Relaxed structures: Ge4Si3

One point defect at a time was put into Ge4Si3: Si vacancy (site 2 of 6); Ge vacancy (site 1 of 8); Ge vacancy (site 6 of 8). The perfect cell has 42 atoms. Its lattice was held, and the atoms relaxed.

Ge4Si3 (R3m), relaxed in PBEsol (VASP):
{"group": "R3m", "cell": {"a": 3.932, "c": 67.38}, "sites": [["Ge", "3a", 0, 0, 0.1435], ["Ge", "3a", 0, 0, 0.2859], ["Ge", "3a", 0, 0, 0.4296], ["Ge", "3a", 0, 0, 0.5702], ["Ge", "3a", 0, 0, 0.6066], ["Ge", "3a", 0, 0, 0.7139], ["Ge", "3a", 0, 0, 0.7503], ["Ge", "3a", 0, 0, 0.9999], ["Si", "3a", 0, 0, 0.0355], ["Si", "3a", 0, 0, 0.1792], ["Si", "3a", 0, 0, 0.3214], ["Si", "3a", 0, 0, 0.4651], ["Si", "3a", 0, 0, 0.8569], ["Si", "3a", 0, 0, 0.8918]]}

A neutral Si vacancy (site 2 of 6) in Ge4Si3 (R3m), 42-atom cell, relaxed in PBEsol (VASP):
41
Lattice="5.8976 -3.405 0 5.8976 3.405 0 -1.9659 1.135 22.46" pbc="T T T"
Si 3.933 0.002 2.371
Si 7.861 0.001 2.354
Si 5.896 3.403 2.371
Ge 1.965 1.138 3.179
Ge 5.898 1.134 3.196
Ge 9.826 1.134 3.179
Ge 1.966 1.137 5.655
Ge 5.898 1.135 5.679
Ge 9.828 1.134 5.655
Ge 1.974 -1.129 6.552
Ge 5.897 -1.145 6.552
Ge 3.924 2.275 6.551
Si 5.899 -1.153 8.973
Si 1.982 -1.128 8.973
Si 3.92 2.277 8.972
Ge 3.962 0.015 9.791
Ge 7.838 0.015 9.789
Ge 5.9 3.371 9.791
Si 3.977 0.023 12.231
Si 7.826 0.022 12.228
Si 5.901 3.354 12.231
Si 3.935 -2.272 12.884
Si 1.969 1.133 12.884
Si 5.903 1.132 13.22
Si 3.932 -2.269 15.222
Si 1.965 1.135 15.222
Ge 5.898 -0.849 15.738
Ge 4.169 2.133 15.748
Ge 7.616 2.126 15.738
Ge 5.895 -1.098 18.237
Ge 3.959 2.254 18.244
Ge 7.83 2.253 18.237
Ge -0.001 0.01 19.152
Ge 3.923 -0.004 19.152
Ge 7.866 -0.002 19.153
Si 0 0.013 21.573
Si 3.921 -0.007 21.573
Si 7.872 -0.005 21.573
Ge 1.967 1.136 22.407
Ge 5.896 1.136 22.38
Ge 9.828 1.133 22.407

A neutral Ge vacancy (site 1 of 8) in Ge4Si3 (R3m), 42-atom cell, relaxed in PBEsol (VASP):
41
Lattice="5.8976 -3.405 0 5.8976 3.405 0 -1.9659 1.135 22.46" pbc="T T T"
Ge 3.937 -0.003 0.115
Ge 7.869 -0.003 0.115
Si 0.01 -0.006 0.419
Si 3.929 0.001 2.505
Si 7.861 0.002 2.505
Ge 4.172 -2.409 3.025
Ge 1.71 0.99 3.012
Ge 5.895 1.429 3.012
Ge 3.955 -2.284 5.522
Ge 1.932 1.12 5.515
Ge 5.893 1.172 5.515
Ge 1.966 -1.135 6.433
Ge 5.895 -1.125 6.432
Ge 3.922 2.267 6.432
Si 1.973 -1.139 8.855
Si 5.897 -1.122 8.854
Si 3.92 2.264 8.854
Ge -0.002 0.001 9.66
Ge 3.93 -0.001 9.687
Ge 7.864 0.002 9.687
Si -0.003 0.002 12.102
Si 3.93 -0.002 12.117
Si 7.864 0.002 12.117
Si 3.932 -2.27 12.894
Si 1.963 1.134 12.876
Si 5.897 1.138 12.876
Si 3.934 -2.271 15.276
Si 1.966 1.133 15.252
Si 5.899 1.136 15.252
Ge 1.96 -1.131 16.079
Ge 5.907 -1.13 16.08
Ge 3.932 2.259 16.08
Ge 1.952 -1.127 18.559
Ge 5.917 -1.126 18.56
Ge 3.934 2.249 18.56
Ge -0.028 0.016 19.447
Ge 3.934 -0.038 19.451
Ge 7.898 0.017 19.451
Si 3.938 -0.085 21.882
Si -0.063 0.036 21.876
Si 7.94 0.038 21.882

A neutral Ge vacancy (site 6 of 8) in Ge4Si3 (R3m), 42-atom cell, relaxed in PBEsol (VASP):
41
Lattice="5.8976 -3.405 0 5.8976 3.405 0 -1.9659 1.135 22.46" pbc="T T T"
Ge 0.017 0.005 0.093
Ge 3.935 -0.017 0.093
Ge 7.859 0.002 0.093
Si 0.02 0.003 2.529
Si 3.939 -0.019 2.529
Si 7.861 0.001 2.528
Ge 5.874 1.148 3.347
Ge 9.837 1.092 3.358
Ge 2.007 1.15 3.358
Ge 9.832 0.719 5.884
Ge 2.327 1.34 5.884
Ge 5.557 1.331 5.861
Ge 1.969 -1.137 6.397
Ge 5.901 -1.137 6.397
Si 3.914 2.28 8.473
Si 5.888 -1.129 8.791
Si 7.853 2.275 8.791
Ge 7.892 -0.017 9.517
Ge 3.921 0.056 9.507
Ge 5.843 3.386 9.507
Si 3.925 0.035 11.951
Si 7.881 -0.01 11.957
Si 5.864 3.394 11.951
Si 3.926 -2.251 12.719
Si 1.946 1.131 12.719
Si 5.902 1.132 12.72
Si 3.93 -2.258 15.101
Si 1.955 1.131 15.101
Si 5.901 1.133 15.102
Ge 5.897 -1.132 15.931
Ge 3.928 2.272 15.908
Ge 7.861 2.269 15.931
Ge 5.904 -1.135 18.41
Ge 3.931 2.27 18.393
Ge 7.867 2.264 18.41
Ge 3.936 0.001 19.296
Ge 7.869 -0.003 19.319
Ge 5.899 3.401 19.296
Si 3.937 -0.001 21.714
Si 7.87 -0.004 21.746
Si 5.901 3.401 21.714
